Relaxed structures from a DFT study of interstitial Co in MoSi2 (P6222)

They can include metastable forms and reference structures, such as a clean host or a free molecule. Learned potentials proposed many of the starting structures, and made any amorphous part.

A periodic cell (CoMo24Si48, charge +1), relaxed in r2SCAN:
73
Lattice="0 -7.9397 -6.5772 0 -7.9397 6.5772 -9.1679 0 -6.5772" pbc="T T T"
Si -8.046 -8.6 -10.958
Mo -8.033 -9.924 -8.776
Si -8.047 -7.295 -8.76
Si -7.997 -4.614 -8.771
Si -5.692 -8.619 -8.698
Mo -5.731 -5.957 -8.699
Si -7.204 -13.107 -6.807
Si -6.856 -10.584 -6.559
Si -4.58 -9.269 -6.57
Si -9.153 -9.249 -6.569
Mo -6.869 -7.948 -6.558
Mo -2.297 -7.941 -6.563
Si -4.57 -6.652 -6.559
Si -9.149 -6.648 -6.571
Si -6.888 -5.26 -6.559
Mo -9.159 -3.97 -6.563
Mo -4.589 -3.964 -6.558
Si -6.877 -2.642 -6.57
Co -5.73 -13.896 -5.718
Mo -8.055 -13.921 -4.36
Si -8.019 -11.274 -4.388
Si -3.415 -11.249 -4.383
Mo -1.148 -9.924 -4.391
Si -8.043 -8.603 -4.371
Si -3.458 -8.616 -4.414
Si -5.728 -7.289 -4.363
Si -1.122 -7.288 -4.377
Mo -8.014 -5.967 -4.377
Mo -3.449 -5.941 -4.378
Si -5.734 -4.62 -4.36
Si -1.162 -4.628 -4.369
Si -8.004 -3.295 -4.416
Si -3.419 -3.307 -4.372
Mo -5.739 -9.912 -4.348
Mo -5.725 -1.995 -4.347
Si -5.767 -15.344 -4.218
Si -5.698 -12.445 -4.217
Si -3.383 -7.334 -2.312
Si -8.085 -4.577 -2.311
Si -3.468 -15.237 -2.196
Mo -1.15 -13.892 -2.182
Si -3.418 -12.559 -2.184
Si -1.205 -11.245 -2.195
Mo -8.052 -9.943 -2.209
Mo -3.432 -9.929 -2.198
Si -5.689 -8.587 -2.16
Si -1.092 -8.607 -2.195
Si -8.077 -7.311 -2.181
Mo -5.731 -5.957 -2.16
Mo -1.148 -5.959 -2.182
Si -3.388 -4.604 -2.182
Si -5.777 -3.324 -2.16
Si -1.16 -3.311 -2.202
Mo -3.412 -1.971 -2.208
Si -5.773 -11.233 -2.121
Si -4.25 -6.742 -0.227
Si -0.039 -14.618 0.009
Si -2.308 -13.203 0.006
Mo -0.05 -11.873 -0.005
Si -2.304 -10.603 0.009
Si -4.602 -9.266 0.018
Mo -6.93 -8.014 -0.033
Mo -2.235 -7.978 -0.004
Si -2.249 -5.233 0.009
Mo -4.527 -3.897 -0.033
Si -2.282 -2.659 -0.008
Si -0.007 -1.313 -0.007
Mo -1.148 -9.922 2.176
Si -3.444 -8.576 2.191
Si -1.131 -7.282 2.208
Mo -3.409 -5.931 2.215
Si -1.172 -4.622 2.203
Si -1.136 -8.602 4.377

A periodic cell (CoMo24Si48, charge -1), relaxed in r2SCAN:
73
Lattice="0 -7.9397 -6.5772 0 -7.9397 6.5772 -9.1679 0 -6.5772" pbc="T T T"
Si -7.774 -8.604 -10.759
Si -7.973 -4.617 -8.773
Mo -8.004 -9.943 -8.721
Si -5.697 -8.583 -8.748
Si -8.054 -7.261 -8.739
Mo -5.705 -5.938 -8.747
Si -9.048 -14.344 -6.788
Si -6.841 -13.197 -6.588
Mo -4.583 -11.909 -6.561
Si -6.855 -10.613 -6.566
Si -4.589 -9.241 -6.583
Mo -2.345 -7.997 -6.632
Mo -6.876 -7.932 -6.571
Si -9.16 -6.651 -6.566
Si -4.569 -6.659 -6.582
Si -6.872 -5.26 -6.575
Mo -9.164 -3.994 -6.59
Si -6.872 -2.636 -6.575
Mo -4.581 -3.971 -6.547
Co 0 -7.939 -5.482
Si -5.683 -15.191 -4.382
Si -5.744 -12.556 -4.364
Si -7.99 -11.281 -4.386
Si -3.428 -11.262 -4.367
Mo -5.729 -9.919 -4.394
Si -8.036 -8.593 -4.4
Si -3.488 -8.626 -4.379
Si -5.715 -7.281 -4.394
Mo -8.027 -5.946 -4.393
Mo -3.456 -5.95 -4.38
Si -1.137 -4.656 -4.398
Si -5.776 -4.596 -4.386
Si -8.034 -3.283 -4.4
Si -3.396 -3.341 -4.386
Mo -5.718 -1.987 -4.383
Mo -7.954 -13.867 -4.333
Mo -1.22 -9.95 -4.335
Si -1.396 -7.271 -4.186
Si -3.48 -15.239 -2.197
Mo -1.167 -13.879 -2.244
Si -3.43 -12.571 -2.176
Si -1.202 -11.264 -2.196
Si -5.744 -11.249 -2.176
Mo -8.008 -9.943 -2.243
Mo -3.47 -9.944 -2.17
Si -5.696 -8.582 -2.196
Si -1.121 -8.618 -2.162
Si -8.03 -7.306 -2.232
Si -3.477 -7.299 -2.172
Mo -5.705 -5.933 -2.223
Si -7.98 -4.601 -2.221
Si -3.436 -4.621 -2.19
Si -5.738 -3.321 -2.191
Si -1.196 -3.341 -2.221
Mo -3.471 -2.009 -2.224
Mo -1.171 -5.939 -2.143
Si -0.121 -1.536 -0.21
Mo -6.819 -7.883 -0.055
Si -2.295 -13.244 0.003
Mo -0.002 -11.886 -0.012
Si -2.294 -10.62 0.004
Si -4.598 -9.222 -0.006
Si -0.007 -9.228 0.01
Mo -2.289 -7.948 0.006
Si -4.578 -6.639 -0.007
Si -2.312 -5.266 0.012
Si -2.327 -2.683 -0.011
Mo -1.147 -9.929 2.184
Si -3.456 -8.597 2.184
Si -1.135 -7.286 2.175
Mo -3.447 -5.958 2.183
Si -1.18 -4.596 2.193
Si -1.145 -8.576 4.345

A periodic cell (CoMo24Si48, atomic moments summing to 0.9 μB), relaxed in r2SCAN:
73
Lattice="0 -7.9397 -6.5772 0 -7.9397 6.5772 -9.1679 0 -6.5772" pbc="T T T"
Si -8.048 -8.594 -10.959
Mo -8.03 -9.925 -8.778
Si -8.045 -7.293 -8.759
Si -8.001 -4.612 -8.771
Si -5.697 -8.631 -8.695
Mo -5.732 -5.956 -8.699
Si -7.18 -13.11 -6.803
Si -6.855 -10.587 -6.561
Si -9.153 -9.252 -6.569
Si -4.575 -9.27 -6.572
Mo -6.869 -7.952 -6.556
Mo -2.295 -7.942 -6.564
Si -9.15 -6.651 -6.573
Si -4.57 -6.653 -6.563
Si -6.888 -5.257 -6.562
Mo -9.161 -3.969 -6.563
Mo -4.587 -3.959 -6.556
Si -6.882 -2.641 -6.572
Co -5.729 -13.895 -5.667
Mo -8.063 -13.914 -4.351
Si -8.017 -11.271 -4.39
Si -3.413 -11.255 -4.383
Mo -5.737 -9.907 -4.354
Mo -1.148 -9.924 -4.391
Si -8.046 -8.598 -4.371
Si -3.457 -8.615 -4.414
Si -5.723 -7.285 -4.369
Si -1.123 -7.285 -4.378
Mo -8.021 -5.963 -4.386
Mo -3.442 -5.946 -4.387
Si -5.739 -4.624 -4.366
Si -1.158 -4.629 -4.369
Si -8.004 -3.297 -4.416
Si -3.415 -3.313 -4.372
Mo -5.727 -2 -4.354
Si -5.756 -15.361 -4.204
Si -5.707 -12.428 -4.204
Si -3.383 -7.333 -2.308
Si -8.084 -4.58 -2.306
Si -3.464 -15.24 -2.196
Mo -1.147 -13.892 -2.178
Si -3.42 -12.561 -2.182
Si -1.203 -11.247 -2.193
Mo -8.053 -9.942 -2.213
Mo -3.434 -9.928 -2.201
Si -5.694 -8.584 -2.167
Si -1.094 -8.605 -2.192
Si -8.069 -7.3 -2.183
Mo -5.732 -5.957 -2.184
Mo -1.151 -5.96 -2.178
Si -3.396 -4.614 -2.182
Si -5.772 -3.328 -2.167
Si -1.162 -3.313 -2.2
Mo -3.413 -1.972 -2.213
Si -5.768 -11.222 -2.119
Si -4.276 -6.742 -0.224
Si -0.026 -14.617 0.007
Si -2.307 -13.199 0.004
Mo -0.046 -11.874 -0.003
Si -2.304 -10.599 0.009
Si -4.602 -9.263 0.016
Mo -6.925 -8.014 -0.037
Mo -2.24 -7.975 -0.003
Si -2.263 -5.234 0.007
Mo -4.532 -3.896 -0.035
Si -2.286 -2.658 -0.01
Si -0.004 -1.313 -0.01
Mo -1.148 -9.923 2.177
Si -3.445 -8.579 2.189
Si -1.135 -7.281 2.207
Mo -3.4 -5.937 2.224
Si -1.171 -4.625 2.203
Si -1.135 -8.6 4.379

A periodic cell (CoMo54Si108, charge -1), relaxed in r2SCAN:
163
Lattice="0 0 13.1544 13.7519 0 0 6.876 11.9095 0" pbc="T T T"
Si 11.466 2.635 0.004
Mo 9.171 3.96 0.003
Si 11.457 5.261 0
Si 16.046 5.277 0
Si 4.581 6.632 0
Si 9.17 6.648 -0.001
Mo 11.455 7.948 0.003
Si 9.161 9.274 0.004
Co -0.001 0 1.095
Si 3.5 0.685 2.196
Si 8.034 0.651 2.19
Mo 1.223 2.021 2.248
Mo 5.737 1.991 2.192
Mo 10.285 1.997 2.216
Si 3.427 3.329 2.205
Si 7.988 3.332 2.194
Si 12.612 3.297 2.186
Si 5.748 4.626 2.194
Si 10.344 4.616 2.19
Si 14.93 4.611 2.199
Mo 12.611 5.948 2.187
Mo 3.438 5.955 2.194
Mo 8.017 5.962 2.187
Si 5.697 7.298 2.199
Si 10.284 7.293 2.19
Si 14.879 7.284 2.194
Si 8.015 8.613 2.185
Si 12.639 8.577 2.194
Si 17.2 8.58 2.205
Mo 10.343 9.913 2.216
Mo 14.89 9.918 2.192
Mo 19.404 9.889 2.249
Si 17.128 11.225 2.196
Si 12.594 11.259 2.19
Si 12.353 0.656 2.397
Si 8.275 11.254 2.397
Si 10.268 0.638 4.408
Si 1.127 0.683 4.42
Si 5.721 0.657 4.39
Mo 3.478 2.004 4.412
Mo 8.018 1.989 4.387
Mo 12.586 2.008 4.434
Si 5.75 3.323 4.391
Si 10.325 3.335 4.393
Si 14.941 3.34 4.39
Si 3.428 4.628 4.389
Si 7.998 4.626 4.383
Si 12.587 4.619 4.38
Mo 5.727 5.949 4.388
Mo 10.313 5.955 4.376
Mo 14.9 5.963 4.388
Si 8.039 7.291 4.379
Si 12.628 7.284 4.383
Si 17.199 7.282 4.389
Si 5.685 8.57 4.391
Si 10.301 8.575 4.393
Si 14.877 8.587 4.392
Mo 8.041 9.903 4.434
Mo 12.609 9.921 4.387
Mo 17.149 9.907 4.412
Si 19.5 11.227 4.42
Si 10.358 11.272 4.408
Si 14.906 11.253 4.39
Mo 2.295 0.003 6.582
Mo 6.875 0 6.576
Si 4.595 1.298 6.582
Si 9.16 1.302 6.582
Si 13.75 1.301 6.591
Si 2.299 2.677 6.581
Si 6.876 2.674 6.576
Si 11.448 2.681 6.587
Mo 4.589 3.98 6.584
Mo 9.165 3.976 6.574
Mo 13.756 3.98 6.578
Si 6.875 5.272 6.578
Si 11.46 5.275 6.574
Si 16.046 5.275 6.579
Si 4.581 6.633 6.579
Si 9.167 6.634 6.574
Si 13.752 6.637 6.578
Mo 6.871 7.929 6.578
Mo 11.461 7.934 6.574
Mo 16.038 7.928 6.585
Si 9.179 9.228 6.587
Si 13.751 9.235 6.576
Si 18.327 9.232 6.581
Si 6.877 10.608 6.591
Si 11.467 10.608 6.582
Si 16.032 10.611 6.582
Mo 18.331 11.905 6.583
Si 3.469 0.653 8.764
Si 8.035 0.651 8.765
Si 12.626 0.652 8.754
Mo 1.151 1.987 8.762
Mo 5.742 1.984 8.759
Mo 10.302 1.986 8.765
Si 3.421 3.331 8.762
Si 8.003 3.318 8.767
Si 12.582 3.335 8.758
Si 5.755 4.618 8.768
Si 10.33 4.622 8.77
Si 14.919 4.628 8.762
Mo 3.438 5.954 8.769
Mo 8.026 5.95 8.77
Mo 12.601 5.959 8.771
Si 5.708 7.281 8.762
Si 10.298 7.288 8.77
Si 14.873 7.291 8.769
Si 8.046 8.574 8.757
Si 12.625 8.591 8.767
Si 17.206 8.578 8.763
Mo 10.325 9.924 8.765
Mo 14.886 9.925 8.759
Mo 19.477 9.922 8.763
Si 8.002 11.258 8.754
Si 12.592 11.258 8.765
Si 17.158 11.257 8.764
Si 1.155 0.635 10.923
Mo 3.474 2.011 10.932
Mo 12.596 2.014 10.911
Si 14.942 3.337 10.936
Si 5.685 8.572 10.936
Mo 8.03 9.896 10.911
Mo 17.154 9.9 10.933
Si 19.472 11.275 10.924
Si 10.265 0.639 10.953
Si 5.721 0.655 10.954
Mo 8.014 1.986 10.957
Si 5.752 3.318 10.952
Si 10.333 3.318 10.964
Si 3.43 4.626 10.954
Si 8.004 4.614 10.961
Si 12.575 4.633 10.951
Mo 5.728 5.948 10.957
Mo 10.313 5.955 10.967
Mo 14.898 5.961 10.958
Si 8.051 7.276 10.95
Si 12.623 7.296 10.961
Si 17.196 7.283 10.954
Si 10.294 8.592 10.964
Si 14.875 8.591 10.952
Mo 12.612 9.924 10.957
Si 10.361 11.271 10.953
Si 14.906 11.254 10.954
Si 13.883 1.538 12.946
Si 6.744 10.371 12.946
Mo 6.876 -0.001 13.149
Mo 2.361 0.051 13.096
Si 4.596 1.304 13.139
Si 9.168 1.284 13.145
Si 2.342 2.688 13.148
Mo 13.753 3.999 13.128
Mo 6.873 7.909 13.127
Si 18.285 9.221 13.149
Si 11.459 10.625 13.145
Si 16.03 10.604 13.14
Mo 18.265 11.857 13.095
Si 6.881 2.665 13.15
Mo 4.594 3.973 13.152
Si 6.88 5.252 13.15
Si 13.747 6.657 13.15
Mo 16.033 7.936 13.153
Si 13.746 9.244 13.15

A periodic cell (CoMo24Si48, charge -1), relaxed in HSE06:
73
Lattice="0 -7.9397 -6.5772 0 -7.9397 6.5772 -9.1679 0 -6.5772" pbc="T T T"
Si -7.784 -8.601 -10.768
Si -7.97 -4.614 -8.771
Mo -8.005 -9.941 -8.723
Si -5.701 -8.582 -8.748
Si -8.052 -7.261 -8.741
Mo -5.701 -5.936 -8.744
Si -9.05 -14.353 -6.78
Si -6.839 -13.2 -6.591
Mo -4.584 -11.909 -6.563
Si -6.857 -10.613 -6.568
Si -4.59 -9.243 -6.585
Mo -2.356 -7.999 -6.638
Mo -6.878 -7.93 -6.571
Si -4.571 -6.658 -6.583
Si -9.162 -6.649 -6.567
Si -6.872 -5.26 -6.575
Si -6.874 -2.634 -6.574
Mo -4.583 -3.97 -6.542
Co 0 -7.938 -5.481
Si -5.687 -15.19 -4.38
Si -5.742 -12.557 -4.364
Si -7.989 -11.279 -4.384
Si -3.43 -11.262 -4.367
Mo -5.728 -9.917 -4.396
Si -8.035 -8.593 -4.398
Si -3.485 -8.628 -4.377
Si -5.714 -7.28 -4.394
Mo -3.448 -5.957 -4.381
Mo -8.028 -5.945 -4.394
Si -1.134 -4.657 -4.398
Si -5.775 -4.597 -4.386
Si -8.036 -3.283 -4.4
Si -3.397 -3.342 -4.387
Mo -5.724 -1.982 -4.384
Mo -7.948 -13.86 -4.326
Mo -1.225 -9.958 -4.328
Si -1.387 -7.277 -4.192
Si -3.48 -15.24 -2.197
Mo -1.166 -13.882 -2.24
Si -3.433 -12.572 -2.175
Si -1.204 -11.267 -2.194
Si -5.741 -11.248 -2.176
Mo -8.008 -9.939 -2.239
Mo -3.474 -9.945 -2.167
Si -5.694 -8.58 -2.196
Si -1.122 -8.619 -2.164
Si -8.028 -7.304 -2.229
Si -3.473 -7.299 -2.172
Mo -5.7 -5.929 -2.228
Si -7.981 -4.601 -2.22
Si -3.437 -4.622 -2.192
Si -5.737 -3.319 -2.193
Si -1.194 -3.341 -2.221
Mo -3.474 -2.013 -2.228
Mo -1.169 -5.942 -2.145
Si -0.118 -1.526 -0.202
Mo -6.811 -7.88 -0.061
Si -2.294 -13.246 0.003
Mo 0 -11.893 -0.013
Si -2.295 -10.62 0.004
Si -4.597 -9.222 -0.007
Si -0.005 -9.23 0.009
Mo -2.288 -7.949 0.007
Si -4.578 -6.637 -0.008
Si -2.311 -5.266 0.009
Mo 0 -3.986 -0.014
Si -2.329 -2.679 -0.015
Mo -1.145 -9.932 2.184
Si -3.457 -8.598 2.184
Si -1.136 -7.286 2.177
Mo -3.446 -5.96 2.182
Si -1.181 -4.599 2.195
Si -1.147 -8.577 4.349

A periodic cell (CoMo24Si48, net moment 1 μB), relaxed in HSE06:
73
Lattice="0 -7.9397 -6.5772 0 -7.9397 6.5772 -9.1679 0 -6.5772" pbc="T T T"
Si -7.782 -8.597 -10.768
Si -5.696 -8.581 -8.752
Si -7.969 -4.609 -8.769
Mo -7.999 -9.938 -8.725
Si -8.055 -7.258 -8.74
Mo -5.7 -5.937 -8.739
Si -9.049 -14.356 -6.779
Si -6.839 -13.2 -6.587
Mo -4.584 -11.909 -6.57
Si -6.854 -10.613 -6.567
Si -4.594 -9.241 -6.584
Mo -2.361 -7.997 -6.644
Mo -6.881 -7.932 -6.573
Si -4.569 -6.659 -6.58
Si -9.16 -6.646 -6.566
Si -6.874 -5.257 -6.574
Mo -9.167 -3.98 -6.596
Mo -4.584 -3.97 -6.552
Si -6.869 -2.634 -6.573
Co -0.001 -7.938 -5.478
Si -5.687 -15.184 -4.383
Si -5.739 -12.556 -4.364
Si -7.994 -11.28 -4.386
Si -3.432 -11.264 -4.367
Mo -5.726 -9.916 -4.397
Si -8.031 -8.594 -4.398
Si -3.484 -8.634 -4.38
Si -5.715 -7.276 -4.394
Mo -3.443 -5.958 -4.378
Mo -8.024 -5.945 -4.391
Si -1.13 -4.657 -4.399
Si -5.769 -4.598 -4.385
Si -8.04 -3.283 -4.4
Si -3.402 -3.34 -4.386
Mo -5.729 -1.981 -4.381
Mo -7.947 -13.854 -4.321
Mo -1.226 -9.964 -4.321
Si -1.389 -7.282 -4.191
Si -3.482 -15.239 -2.199
Mo -1.165 -13.88 -2.237
Si -3.429 -12.575 -2.18
Si -1.206 -11.271 -2.192
Si -5.745 -11.244 -2.181
Mo -8.007 -9.941 -2.236
Mo -3.474 -9.944 -2.163
Si -5.692 -8.583 -2.198
Si -1.119 -8.62 -2.162
Si -8.03 -7.305 -2.229
Si -3.477 -7.301 -2.175
Mo -5.702 -5.932 -2.222
Si -7.976 -4.597 -2.218
Si -3.435 -4.624 -2.194
Si -5.738 -3.317 -2.195
Si -1.199 -3.344 -2.219
Mo -3.471 -2.008 -2.223
Mo -1.172 -5.943 -2.147
Si -0.119 -1.522 -0.201
Mo -6.808 -7.883 -0.067
Si -2.3 -13.245 0.004
Mo -0.003 -11.898 -0.019
Si -2.295 -10.622 0.004
Si -4.599 -9.222 -0.004
Si -0.009 -9.233 0.01
Mo -2.287 -7.947 0.005
Si -4.575 -6.639 -0.008
Si -2.315 -5.265 0.01
Si -2.329 -2.679 -0.011
Mo -1.147 -9.933 2.188
Si -3.456 -8.603 2.184
Si -1.139 -7.286 2.177
Mo -3.447 -5.963 2.181
Si -1.176 -4.599 2.192
Si -1.144 -8.576 4.349

A periodic cell (CoMo24Si48, charge +1), relaxed in HSE06:
73
Lattice="0 -7.9397 -6.5772 0 -7.9397 6.5772 -9.1679 0 -6.5772" pbc="T T T"
Si -8.048 -8.604 -10.956
Mo -8.033 -9.924 -8.776
Si -8.048 -7.292 -8.762
Si -7.999 -4.615 -8.769
Si -5.694 -8.614 -8.704
Mo -5.731 -5.956 -8.704
Si -7.197 -13.112 -6.801
Si -6.856 -10.58 -6.56
Si -9.155 -9.25 -6.569
Si -4.579 -9.268 -6.574
Mo -6.872 -7.951 -6.558
Mo -2.3 -7.937 -6.556
Si -9.151 -6.648 -6.57
Si -4.574 -6.647 -6.562
Si -6.886 -5.263 -6.561
Mo -9.159 -3.973 -6.555
Mo -4.588 -3.958 -6.558
Si -6.88 -2.643 -6.574
Co -5.73 -13.896 -5.731
Mo -8.065 -13.923 -4.363
Si -8.019 -11.274 -4.387
Si -3.413 -11.246 -4.38
Mo -5.737 -9.917 -4.35
Mo -1.147 -9.926 -4.387
Si -8.043 -8.606 -4.37
Si -3.458 -8.617 -4.413
Si -5.731 -7.291 -4.366
Si -1.125 -7.289 -4.375
Mo -8.011 -5.966 -4.37
Mo -3.45 -5.945 -4.372
Si -5.729 -4.619 -4.363
Si -1.162 -4.628 -4.368
Si -8.003 -3.295 -4.414
Si -3.418 -3.305 -4.371
Mo -5.724 -1.992 -4.351
Si -5.769 -15.329 -4.231
Si -5.695 -12.46 -4.231
Si -3.384 -7.332 -2.308
Si -8.083 -4.579 -2.305
Si -3.466 -15.236 -2.195
Mo -1.145 -13.893 -2.179
Si -3.417 -12.562 -2.185
Si -1.201 -11.246 -2.192
Mo -8.05 -9.946 -2.212
Mo -3.431 -9.929 -2.198
Si -5.69 -8.594 -2.163
Si -1.095 -8.607 -2.192
Si -8.077 -7.315 -2.178
Mo -5.73 -5.956 -2.153
Mo -1.151 -5.959 -2.179
Si -3.388 -4.599 -2.179
Si -5.776 -3.317 -2.163
Si -1.158 -3.31 -2.2
Mo -3.414 -1.966 -2.212
Si -5.77 -11.238 -2.127
Si -4.26 -6.737 -0.221
Si -0.043 -14.621 0.009
Si -2.308 -13.202 0.006
Mo -0.044 -11.877 -0.003
Si -2.304 -10.6 0.01
Si -4.603 -9.269 0.016
Mo -6.938 -8.026 -0.033
Mo -2.246 -7.972 -0.005
Si -2.247 -5.229 0.009
Mo -4.521 -3.884 -0.032
Si -2.282 -2.653 -0.008
Si -0.009 -1.318 -0.007
Mo -1.146 -9.925 2.178
Si -3.442 -8.578 2.19
Si -1.131 -7.283 2.209
Mo -3.396 -5.929 2.213
Si -1.168 -4.623 2.205
Si -1.139 -8.603 4.379

A periodic cell (CoMo24Si48, net moment 1 μB), relaxed in HSE06:
73
Lattice="0 -7.9397 -6.5772 0 -7.9397 6.5772 -9.1679 0 -6.5772" pbc="T T T"
Si -8.051 -8.597 -10.957
Mo -8.029 -9.928 -8.778
Si -8.046 -7.29 -8.762
Si -8.002 -4.614 -8.771
Si -5.7 -8.626 -8.7
Mo -5.731 -5.956 -8.703
Si -7.173 -13.112 -6.799
Si -6.857 -10.583 -6.562
Si -9.154 -9.254 -6.568
Si -4.575 -9.269 -6.574
Mo -6.873 -7.954 -6.557
Mo -2.298 -7.94 -6.561
Si -9.152 -6.651 -6.572
Si -4.574 -6.65 -6.565
Si -6.886 -5.26 -6.565
Mo -9.161 -3.97 -6.56
Mo -4.586 -3.956 -6.557
Si -6.884 -2.642 -6.574
Co -5.729 -13.895 -5.682
Mo -8.074 -13.914 -4.356
Si -8.017 -11.27 -4.39
Si -3.409 -11.253 -4.38
Mo -5.734 -9.913 -4.356
Mo -1.147 -9.925 -4.386
Si -8.045 -8.601 -4.371
Si -3.458 -8.615 -4.413
Si -5.724 -7.287 -4.371
Si -1.126 -7.287 -4.377
Mo -8.017 -5.963 -4.38
Mo -3.444 -5.947 -4.381
Si -5.737 -4.622 -4.368
Si -1.159 -4.629 -4.368
Si -8.003 -3.297 -4.414
Si -3.415 -3.31 -4.372
Mo -5.727 -1.995 -4.357
Si -5.759 -15.349 -4.216
Si -5.704 -12.44 -4.217
Si -3.384 -7.33 -2.304
Si -8.082 -4.582 -2.302
Si -3.463 -15.238 -2.195
Mo -1.142 -13.892 -2.176
Si -3.419 -12.563 -2.185
Si -1.2 -11.248 -2.191
Mo -8.051 -9.95 -2.215
Mo -3.434 -9.925 -2.2
Si -5.696 -8.59 -2.168
Si -1.096 -8.604 -2.19
Si -8.069 -7.306 -2.18
Mo -5.731 -5.956 -2.175
Mo -1.153 -5.959 -2.176
Si -3.397 -4.607 -2.179
Si -5.77 -3.322 -2.169
Si -1.16 -3.312 -2.198
Mo -3.413 -1.964 -2.215
Si -5.764 -11.227 -2.123
Si -4.285 -6.74 -0.219
Si -0.03 -14.621 0.007
Si -2.307 -13.2 0.004
Mo -0.041 -11.88 -0.003
Si -2.304 -10.596 0.01
Si -4.601 -9.267 0.015
Mo -6.932 -8.029 -0.034
Mo -2.249 -7.97 -0.003
Si -2.261 -5.23 0.007
Mo -4.527 -3.881 -0.032
Si -2.286 -2.653 -0.009
Si -0.005 -1.318 -0.009
Mo -1.147 -9.924 2.18
Si -3.444 -8.581 2.188
Si -1.134 -7.282 2.208
Mo -3.387 -5.938 2.22
Si -1.167 -4.625 2.203
Si -1.137 -8.6 4.381

A periodic cell (CoMo24Si48, charge -1), relaxed in DD-RSH-CAM:
73
Lattice="0 -7.9397 -6.5772 0 -7.9397 6.5772 -9.1679 0 -6.5772" pbc="T T T"
Si -7.784 -8.598 -10.77
Si -7.974 -4.615 -8.77
Mo -8.001 -9.939 -8.727
Si -5.701 -8.581 -8.749
Si -8.052 -7.258 -8.742
Mo -5.701 -5.937 -8.745
Si -9.048 -14.354 -6.777
Si -6.84 -13.203 -6.587
Mo -4.584 -11.909 -6.563
Si -6.857 -10.611 -6.568
Si -4.591 -9.242 -6.585
Mo -2.36 -7.992 -6.638
Mo -6.879 -7.93 -6.57
Si -4.571 -6.655 -6.583
Si -9.162 -6.646 -6.568
Si -6.874 -5.261 -6.575
Si -6.874 -2.632 -6.574
Mo -4.583 -3.97 -6.547
Co 0 -7.938 -5.481
Si -5.689 -15.189 -4.384
Si -5.742 -12.557 -4.364
Si -7.992 -11.277 -4.385
Si -3.429 -11.263 -4.367
Mo -5.727 -9.918 -4.397
Si -8.034 -8.594 -4.398
Si -3.482 -8.629 -4.381
Si -5.714 -7.279 -4.393
Mo -3.446 -5.956 -4.38
Mo -8.024 -5.947 -4.393
Si -1.133 -4.657 -4.397
Si -5.771 -4.598 -4.386
Si -8.037 -3.282 -4.399
Si -3.399 -3.341 -4.387
Mo -5.725 -1.983 -4.383
Mo -7.952 -13.853 -4.325
Mo -1.22 -9.964 -4.327
Si -1.387 -7.279 -4.195
Si -3.478 -15.238 -2.198
Mo -1.162 -13.879 -2.239
Si -3.432 -12.572 -2.176
Si -1.2 -11.265 -2.193
Si -5.742 -11.248 -2.176
Mo -8.011 -9.941 -2.238
Mo -3.472 -9.944 -2.169
Si -5.696 -8.583 -2.197
Si -1.122 -8.621 -2.164
Si -8.026 -7.306 -2.228
Si -3.472 -7.3 -2.173
Mo -5.701 -5.93 -2.226
Si -7.98 -4.602 -2.218
Si -3.438 -4.622 -2.191
Si -5.736 -3.319 -2.192
Si -1.195 -3.339 -2.22
Mo -3.474 -2.01 -2.227
Mo -1.172 -5.942 -2.149
Si -0.122 -1.524 -0.199
Mo -6.809 -7.888 -0.061
Si -2.295 -13.247 0.003
Mo -0.002 -11.895 -0.01
Si -2.294 -10.619 0.003
Si -4.597 -9.225 -0.007
Si -0.006 -9.232 0.008
Mo -2.289 -7.948 0.008
Si -4.578 -6.638 -0.009
Si -2.312 -5.267 0.009
Mo 0.001 -3.984 -0.012
Si -2.329 -2.677 -0.011
Mo -1.147 -9.931 2.184
Si -3.456 -8.599 2.184
Si -1.136 -7.286 2.178
Mo -3.446 -5.961 2.181
Si -1.178 -4.601 2.194
Si -1.149 -8.576 4.35

A periodic cell (CoMo24Si48, net moment 1 μB), relaxed in DD-RSH-CAM:
73
Lattice="0 -7.9397 -6.5772 0 -7.9397 6.5772 -9.1679 0 -6.5772" pbc="T T T"
Si -7.782 -8.597 -10.769
Si -5.697 -8.582 -8.754
Si -7.971 -4.61 -8.768
Mo -8 -9.939 -8.725
Si -8.054 -7.258 -8.74
Mo -5.701 -5.938 -8.741
Si -9.049 -14.356 -6.777
Si -6.84 -13.202 -6.586
Mo -4.584 -11.909 -6.569
Si -6.853 -10.612 -6.568
Si -4.593 -9.24 -6.585
Mo -2.355 -7.989 -6.64
Mo -6.88 -7.933 -6.573
Si -4.569 -6.657 -6.581
Si -9.16 -6.645 -6.567
Si -6.874 -5.26 -6.574
Mo -4.583 -3.97 -6.552
Si -6.869 -2.634 -6.573
Co -0.001 -7.938 -5.478
Si -5.69 -15.184 -4.385
Si -5.74 -12.557 -4.364
Si -7.996 -11.278 -4.386
Si -3.432 -11.262 -4.367
Mo -5.727 -9.916 -4.397
Si -8.03 -8.594 -4.398
Si -3.482 -8.633 -4.382
Si -5.716 -7.276 -4.394
Mo -3.446 -5.956 -4.381
Mo -8.025 -5.945 -4.39
Si -1.131 -4.657 -4.398
Si -5.768 -4.6 -4.384
Si -8.04 -3.283 -4.399
Si -3.403 -3.339 -4.385
Mo -5.726 -1.982 -4.383
Mo -7.955 -13.854 -4.323
Mo -1.218 -9.964 -4.324
Si -1.39 -7.281 -4.193
Si -3.481 -15.238 -2.199
Mo -1.165 -13.879 -2.239
Si -3.43 -12.575 -2.18
Si -1.204 -11.27 -2.191
Si -5.744 -11.244 -2.181
Mo -8.007 -9.941 -2.237
Mo -3.472 -9.942 -2.165
Si -5.693 -8.584 -2.199
Si -1.119 -8.62 -2.162
Si -8.03 -7.305 -2.229
Si -3.476 -7.3 -2.177
Mo -5.703 -5.933 -2.222
Si -7.977 -4.599 -2.216
Si -3.436 -4.625 -2.194
Si -5.738 -3.316 -2.195
Si -1.198 -3.342 -2.217
Mo -3.47 -2.007 -2.223
Mo -1.172 -5.941 -2.147
Si -0.119 -1.523 -0.199
Mo -6.812 -7.892 -0.063
Si -2.299 -13.245 0.003
Mo -0.003 -11.895 -0.015
Si -2.294 -10.619 0.004
Si -4.599 -9.224 -0.004
Si -0.008 -9.234 0.01
Mo -2.289 -7.946 0.005
Si -4.576 -6.64 -0.008
Si -2.316 -5.267 0.01
Mo 0.001 -3.983 -0.015
Si -2.329 -2.676 -0.009
Mo -1.147 -9.933 2.188
Si -3.454 -8.603 2.184
Si -1.14 -7.286 2.177
Mo -3.447 -5.962 2.181
Si -1.174 -4.6 2.193
Si -1.144 -8.575 4.349
